MgHf2Ti (P4/mmm)

This crystal was derived from MgZr2Ti (P4/mmm) by replacing Zr by Hf.

How was it computed?
Our DFT code relaxed the cell in r2SCAN, with our DFT code's soft PAW datasets, plane waves to 500 eV, Gaussian smearing of 0.1 eV. A copy was also relaxed with the hybrid HSE06 (our DFT code), PBEsol (our DFT code) and the hybrid HISS+SOC (our DFT code).

Computing times, on virtual CPUs of a shared AMD EPYC server
Method | k-points | One run
r2SCAN (our DFT code) | 12×12×4 | 41 s on 1 CPU
r2SCAN (VASP) | 12×12×4 | not given
PBEsol (our DFT code) | 12×12×4 | 25 s on 1 CPU
r2SCAN-L (VASP) | 12×12×4 | not given
LAK (VASP) | 12×12×4 | not given
HSE06 (our DFT code) | 10×10×3 | 55 s on 2 CPUs
HISS+SOC (our DFT code) | 10×10×3 | 1.7 min on 12 CPUs
RPA@r2SCAN (VASP) | n/a | not given
PBEsol+DMFT (w2dynamics) | 16×16×6 | not given
One run is the wall time to compute the 4-atom cell from scratch, at fixed geometry with those k-points, plus any analysis of its bands, orbitals and charges, which differs between methods. The RPA's time for a cell covers about twenty starts of its program, on the primitive cell and several k-meshes, which count as one run. DMFT's k-points and times are for primitive cells, which can have fewer atoms, and one run covers its bands and all the iterations of its loop.

HSE06 tends to make a metal's bands too wide and its moments too large, so a GGA is often nearer to measurement. HISS+SOC tends to make a metal's bands too wide and its moments too large, so a GGA is often nearer to measurement. HISS is a doubly range-separated hybrid on PBE, with exact exchange only at middle range. The density of states is a broadened average over interpolated bands, and can be 20% or more from the value at the Fermi level itself.

Where are the atoms?
The crystal is tetragonal (P4/mmm). Its primitive cell in extended XYZ format, in Å:
4
Lattice="3.0114 0 0 0 3.0114 0 0 0 9.2714" pbc="T T T"
Mg 0 0 0
Ti 0 0 4.636
Hf 1.506 1.506 2.56
Hf 1.506 1.506 6.712

What does the calculation predict?
Property | Method and value
Formation energy (eV/atom) | r2SCAN gives 0.049, HSE06 gives 0.062, PBEsol gives 0.040
Volume per atom (Å³) | r2SCAN gives 21.02, HSE06 gives 21.34, PBEsol gives 20.42, HISS+SOC gives 21.40
Bulk modulus (GPa) | HSE06 gives 80, PBEsol gives 82
Density of states at E_F (states/eV per atom) | r2SCAN gives 0.87, HSE06 gives 0.58, PBEsol gives 0.92, HISS+SOC gives 0.51
Shear modulus (GPa) | HSE06 gives 53, PBEsol gives 42
Debye temperature from elasticity (K) | HSE06 gives 299, PBEsol gives 267
Highest phonon at Γ (cm⁻¹) | r2SCAN gives 241, HSE06 gives 242, PBEsol gives 244, HISS+SOC gives 243

It has no band gap in r2SCAN. It has none in HSE06 or HISS+SOC either. Dynamical mean-field theory (PBEsol+DMFT in w2dynamics; U = 3.7 eV and J = 0.57 eV on Ti d) describes the paramagnet at 600 K. Such results depend on U and J. The paramagnet is a Fermi liquid. It has a mass enhancement of 1.0 and no large unscreened d moment.

What is known of its stability?
At 0 K, r2SCAN finds no imaginary vibration at the zone centre. In r2SCAN it is unstable against its elements. The RPA's numerical error is about 5 meV per atom in a crystal with a clear gap and 15 in one without, or at times three times that, so it doesn't resolve smaller differences. In RPA@r2SCAN (VASP), at the r2SCAN geometry, this crystal's formation energy from the elements is 0.060 eV/atom.